Computed properties of TaMoZn4 (F-43m)

This crystal was derived from ZrMoZn4 (F-43m) by replacing Zr by Ta.

Structure relaxed by r2SCAN in our DFT code. Relaxed separately: PBEsol (our DFT code).

Computing times, on virtual CPUs of a shared AMD EPYC server
Method | k-points | One run
r2SCAN (our DFT code) | 10×10×10 | 34 s on 1 CPU
PBEsol (our DFT code) | 10×10×10 | 23 s on 1 CPU
revTPSS (VASP) | 10×10×10 | not given
rMS-RPBEl (VASP) | 10×10×10 | not given
HSE06 (our DFT code) | 8×8×8 | 46 s on 6 CPUs
HSE12 (our DFT code) | 8×8×8 | 44 s on 6 CPUs
One run is the wall time to compute the 6-atom cell from scratch, at fixed geometry with those k-points, plus any analysis of its bands, orbitals and charges, which differs between methods.

The plasma energy is the unscreened one, from the bands' slopes on the Fermi surface, which was sampled on a fine grid of its own, and not on the k-mesh. It is not the plasmon's energy, which is shifted by transitions between bands. Among metals that have been measured, Drude fits to optical data mostly come within 10% of such values for simple and noble metals. They are up to about 40% lower for transition metals and their compounds, and lower still for strongly correlated ones. Spin-orbit coupling can matter with Ta: in tests on metals with 5d elements, it lowered the plasma energy by 5% typically and 17% at most. The resistivity is only the part that phonons cause in a perfect, ordered crystal, by the Boltzmann equation with harmonic phonons and no thermal expansion. In tests, half of 74 compounds measured 1.1 to 2 times r2SCAN's value, or 1.2 to 2.1 times PBEsol's, in part from their defects. A quarter measured more, carbides often several times as much, and a few about a third less than was computed. Spin-orbit coupling is left out, and can matter with Ta: in tests with Ta, W, Re, Ir and Pt, leaving it out put the resistivity 4 to 36% low.

{"space_group": "F-43m (No. 216)", "abc_angstrom": [6.963, 6.963, 6.963], "angles": [90, 90, 90], "sites": [["Zn", "16e", 0.1246, 0.1246, 0.6246], ["Ta", "4a", 0, 0, 0], ["Mo", "4c", 0.25, 0.25, 0.25]]}

Property | Method and value
Formation energy (eV/atom) | r2SCAN gives −0.129, PBEsol gives −0.101
Volume per atom (Å³) | r2SCAN gives 14.07, PBEsol gives 13.86
Resistivity from phonons at 300 K (mean over directions), in μΩ cm | r2SCAN gives 31.5, PBEsol gives 34.7
Drude plasma energy (mean over directions), in eV | r2SCAN gives 3.50, PBEsol gives 3.43

It has no band gap in r2SCAN, and the states at the Fermi level are mainly Mo d, Zn p and Ta d. It has none in HSE06 or HSE12 either.

At 0 K, r2SCAN finds no imaginary vibration in a supercell of 48 atoms, though the machine-learned potential SevenNet-0 finds almost no stiffness against one strain.